Relaxed structures: Pd2Co3In3

In Pd2Co3In3, every Pd atom was replaced by Ni, Cu or Pt. Each began in the structure of Pd2Co3In3, and the atoms and the lattice relaxed within its symmetry.

Ni2Co3In3 (P-62m), spin-polarized, relaxed in PBEsol (VASP):
{"group": "P-62m", "cell": {"a": 5.921, "c": 3.841}, "sites": [["Co", "3f", 0, 0.2296, 0], ["In", "3g", 0, 0.6382, 0.5], ["Ni", "2c", "1/3", "2/3", 0]]}

Cu2Co3In3 (P-62m), spin-polarized, unstable to distortion according to a learned potential, relaxed in PBEsol (VASP):
{"group": "P-62m", "cell": {"a": 6.052, "c": 3.801}, "sites": [["Co", "3f", 0, 0.227, 0], ["Cu", "2c", "1/3", "2/3", 0], ["In", "3g", 0, 0.647, 0.5]]}

Pt2Co3In3 (P-62m), spin-polarized, unstable to distortion according to a learned potential, relaxed in PBEsol (VASP):
{"group": "P-62m", "cell": {"a": 6.166, "c": 3.924}, "sites": [["Co", "3f", 0, 0.2176, 0], ["In", "3g", 0, 0.6591, 0.5], ["Pt", "2c", "1/3", "2/3", 0]]}

Ni2Co3In3 (P-62m), held on the lattice of Pd2Co3In3, spin-polarized, relaxed in r2SCAN (VASP):
{"group": "P-62m", "cell": {"a": 6.347, "c": 3.837}, "sites": [["Co", "3f", 0, 0.2248, 0], ["In", "3g", 0, 0.6263, 0.5], ["Ni", "2c", "1/3", "2/3", 0]]}

Ni2Co3In3 (P-62m), held on the lattice of Pd2Co3In3, spin-polarized, relaxed in PBEsol (VASP):
{"group": "P-62m", "cell": {"a": 6.188, "c": 3.867}, "sites": [["Co", "3f", 0, 0.2257, 0], ["In", "3g", 0, 0.6356, 0.5], ["Ni", "2c", "1/3", "2/3", 0]]}
